Computed properties of Ba3In2Ge2 (Immm)

The starting structure is a calculated one from the Alexandria database (agm002152040).

Structure relaxed by r2SCAN in our DFT code. Also run on that structure: BEEF-vdW (VASP). Relaxed separately: PBEsol (our DFT code) and the machine-learned potential PET-MAD-S 1.6.

Computing times, on virtual CPUs of a shared AMD EPYC server
Method | k-points | One run
r2SCAN (our DFT code) | 8×8×8 | 2 min on 1 CPU
r2SCAN (VASP) | 8×8×8 | not given
PBEsol (our DFT code) | 8×8×8 | 74 s on 1 CPU
BEEF-vdW (VASP) | 8×8×8 | not given
r2SCAN+SOC (our DFT code) | 8×8×8 | 76 s on 4 CPUs
HSE06 (our DFT code) | 8×8×8 | 38 s on 16 CPUs
PET-MAD-S 1.6 | n/a | under 1 s on 1 CPU
One run is the wall time to compute the 7-atom cell from scratch, at fixed geometry with those k-points, plus any analysis of its bands, orbitals and charges, which differs between methods.

BEEF-vdW is a GGA with nonlocal correlation for dispersion forces, fitted with surface chemistry in mind. The density of states is a broadened average over interpolated bands, and can be 20% or more from the value at the Fermi level itself.

The crystal is orthorhombic (Immm). Its primitive cell in fractional coordinates:
a, b, c = 4.519, 5.171, 10.936 Å; α, β, γ = 103.68°, 101.92°, 90°
Ge 0.1424 0.6424 0.2848
Ge 0.8576 0.3576 0.7152
In 0.5676 0.5676 0.1352
In 0.4324 0.4324 0.8648
Ba 0 0 0
Ba 0.3146 0.8146 0.6291
Ba 0.6854 0.1854 0.3709

Property | r2SCAN | PBEsol | PET-MAD-S 1.6 | BEEF-vdW
Formation energy (eV/atom) | −0.659 | −0.552 | −0.678 | n/a
Volume per atom (Å³) | 34.66 | 33.17 | 34.26 | n/a
Bulk modulus (GPa) | n/a | 34 | 34 | n/a
Density of states at E_F (states/eV per atom) | 0.36 | 0.48 | n/a | 0.43
Shear modulus (GPa) | n/a | 20 | 20 | n/a
Debye temperature from elasticity (K) | n/a | 195 | 195 | n/a
Highest phonon at Γ (cm⁻¹) | n/a | 185 | 180 | n/a

It has no band gap in r2SCAN, and the states at the Fermi level are mainly In p, Ba d and Ge p. It has none in HSE06 either.

At 0 K, PBEsol finds no imaginary vibration at the zone centre.